Computed properties of K2PBr5 (I4mm)

K2PBr5 was built from Cs2PCl5 (I4mm) by replacing Cs by K, then replacing Cl by Br.

How was it computed?
The geometry is from r2SCAN (our DFT code, 500 eV cutoff) under symmetry constraints. Single-point runs followed with the hybrid HSE06 (VASP). Values from PBEsol (our DFT code) and the machine-learned potential SevenNet-l3i5 follow a separate relaxation.

Computing times, on virtual CPUs of a shared AMD EPYC server
Method | k-points | One run
r2SCAN (our DFT code) | 5×5×5 | 51 s on 1 CPU
PBEsol (our DFT code) | 5×5×5 | 36 s on 1 CPU
r2SCAN+D3(BJ) (our DFT code) | 5×5×5 | 33 s on 1 CPU
mBEEF (VASP) | 5×5×5 | not given
DD-RSH-CAM (VASP) | 3×3×3 | not given
HSE06 (VASP) | 3×3×3 | not given
SevenNet-l3i5 | n/a | under 1 s on 1 CPU
One run is the wall time to compute the 8-atom cell from scratch, at fixed geometry with those k-points, plus any analysis of its bands, orbitals and charges, which differs between methods. One run of DD-RSH-CAM (VASP) leaves out the run for its permittivity. Semilocal runs correct the energies, forces and stresses of HSE06 (VASP) for a coarse k-mesh, and a single run's time leaves them out.

The formation energy's elemental references include the Br2 molecule and orthorhombic P. The HSE06 k-mesh is coarse, which can put its gap about 0.05 eV off.

What does the calculation predict?
Band gap (eV): r2SCAN gives 2.56, HSE06 gives 3.13, PBEsol gives 2.20
Formation energy (eV/atom): r2SCAN gives −1.259, PBEsol gives −1.162, SevenNet-l3i5 gives −1.111
Volume per atom (Å³): r2SCAN gives 33.78, PBEsol gives 32.58, SevenNet-l3i5 gives 35.56
Bulk modulus (GPa): PBEsol gives 13, SevenNet-l3i5 gives 9
Harmonic-mean electron mass (m_e): r2SCAN gives 0.578, HSE06 gives 0.544, PBEsol gives 0.549
Harmonic-mean hole mass (m_e): r2SCAN gives 2.17, PBEsol gives 2.18
Long-wavelength refractive index: r2SCAN gives 1.85, PBEsol gives 1.95

In r2SCAN the gap is indirect; the valence edge is mainly Br p; the conduction edge is mainly P p and Br p. The hybrid DD-RSH-CAM in the program VASP disagrees on the band gap, giving 4.32 eV. LDA in the program VASP disagrees on the volume per atom, giving 30.07 Å³.

What is known of its stability?
At 0 K, r2SCAN finds a vibration that is very soft or unstable.

Where are the atoms?
Tetragonal, I4mm (No. 107), with a = 7.730 Å, c = 9.045 Å
P 2a (0, 0, 0.758)
Br 2a (0, 0, 0.005), 8c (0.263, 0.263, 0.246)
K 4b (0, 1/2, 0.497)

P has 5 Br at 2.23 to 2.59 Å.